Relaxed structures from a DFT study of In2O3 (Ia-3) with H on 2.08% of the O sites (9.5×10²⁰ cm⁻³); periodic array of neutral dopants, at the undoped r2SCAN lattice

They can include metastable forms, forms that only their symmetry keeps from distorting, and reference structures, such as a clean host or a free molecule. Many lattices were held, and may come from another functional.

A doped cell (1 H, 32 In and 47 O atoms), relaxed in r2SCAN on the undoped crystal's lattice:
80
Lattice="10.1568 0 0 0 10.1568 0 0 0 10.1568" pbc="T T T"
In 0 5.071 0.004
In 5.08 5.077 0.002
In 7.62 7.269 0.006
In 2.555 7.94 0.028
In 5.096 10.146 0.014
O 3.636 1.33 0.954
O 6.512 3.739 0.961
O 1.422 6.414 0.976
O 8.739 8.813 0.969
O 9.202 1.417 1.341
O 0.979 3.637 1.337
O 6.05 6.5 1.341
O 6.426 0.972 1.419
O 3.738 4.102 1.419
O 8.822 6.04 1.427
O 4.11 8.732 1.351
O 1.337 9.204 1.434
In 5.091 2.547 2.17
In 10.154 7.611 2.194
In 2.206 5.086 2.533
In 7.277 5.077 2.538
In 7.956 10.148 2.532
In 2.879 10.152 2.539
In 10.148 2.546 2.884
In 5.082 7.612 2.882
O 1.36 0.988 3.745
O 4.142 1.413 3.705
O 6.041 3.655 3.734
O 8.815 4.105 3.662
O 3.738 6.053 3.658
O 0.973 6.511 3.744
O 9.184 8.724 3.738
O 6.417 9.187 3.656
O 8.738 1.334 4.122
O 1.421 3.743 4.115
O 6.51 6.419 4.108
O 3.643 8.823 4.117
In 2.641 2.258 4.974
In 7.6 2.878 5.072
In 5.093 5.096 5.08
In 10.149 5.098 5.075
In 2.538 7.286 5.081
In 7.608 7.956 5.081
In 5.069 10.144 5.078
In 10.132 10.127 5.059
O 6.454 1.342 6.048
O 3.665 3.755 6.045
O 8.729 6.42 6.058
O 1.42 8.885 6.07
H 0.751 1.441 6.425
O 9.211 3.631 6.406
O 4.106 6.511 6.421
O 6.04 8.739 6.421
O 3.607 1.012 6.468
O 6.431 4.105 6.501
O 1.338 6.081 6.503
O 8.817 9.195 6.505
In 5.071 2.551 7.284
In 10.144 7.618 7.292
In 7.263 0 7.621
In 2.875 5.095 7.622
In 7.962 5.075 7.621
In 2.253 10.078 7.663
In 10.136 2.543 7.96
In 5.101 7.597 7.965
O 8.821 0.967 8.726
O 1.333 4.097 8.718
O 6.424 6.038 8.735
O 3.777 9.165 8.746
O 6.04 1.421 8.812
O 4.1 3.658 8.81
O 9.189 6.495 8.822
O 0.987 8.712 8.834
O 1.433 1.331 9.073
O 8.737 3.729 9.18
O 3.656 6.414 9.192
O 6.518 8.812 9.188
In 2.541 2.875 10.139
In -0.001 10.149 10.15
In 7.62 2.195 10.155
